Computed properties of Nb2WCo4Ag (Pmmm)

This crystal was derived from Nb2WCo4Ni (Pmmm; itself made from NbCo3 by substitution) by replacing Ni by Ag.

VASP relaxed the cell in r2SCAN, with PBE PAW potentials (Co, Nb_sv, Ag, W_sv), a 500 eV cutoff, Gaussian smearing of 0.1 eV. That geometry also served for rev-vdW-DF2 (VASP). A copy was also relaxed with PBEsol (GPAW) and the machine-learned potential PET-OMat-S.

Computing times, on virtual CPUs of a shared AMD EPYC server
Method | k-points | One run
r2SCAN (VASP) | 10×10×5 | not given
r2SCAN (GPAW) | 10×10×5 | 7.3 min on 8 CPUs
PBEsol (GPAW) | 10×10×5 | 2.5 min on 8 CPUs
rev-vdW-DF2 (VASP) | 10×10×5 | not given
TM (VASP) | 10×10×5 | not given
PET-OMat-S | n/a | under 1 s on 1 CPU
One run is the wall time to compute the 8-atom cell from scratch, at fixed geometry with those k-points, plus any analysis of its bands, orbitals and charges, which differs between methods.

The properties listed below are for a state with no moment on Co. The density of states is a broadened average over interpolated bands, and can be 20% or more from the value at the Fermi level itself.

The crystal is orthorhombic, Pmmm (No. 47), with a = 3.727 Å, b = 3.824 Å, c = 7.521 Å. Its sites are Co 1g (0, 1/2, 1/2), 2t (1/2, 1/2, 0.265), 1d (1/2, 0, 1/2); Ag 1e (0, 1/2, 0); Nb 2q (0, 0, 0.276); W 1b (1/2, 0, 0).

Property | Method and value
Formation energy (eV/atom) | r2SCAN gives 0.284, PBEsol gives 0.100, PET-OMat-S gives 0.160
Volume per atom (Å³) | r2SCAN gives 13.40, PBEsol gives 13.19, PET-OMat-S gives 13.81
Bulk modulus (GPa) | PET-OMat-S gives 199
Density of states at E_F (states/eV per atom) | r2SCAN gives 0.86, PBEsol gives 0.91, rev-vdW-DF2 gives 0.94

It has no band gap in r2SCAN, and the states at the Fermi level are mainly Co d.

At 0 K, PET-OMat-S finds a vibration that is very soft or unstable. In r2SCAN it is unstable against its elements.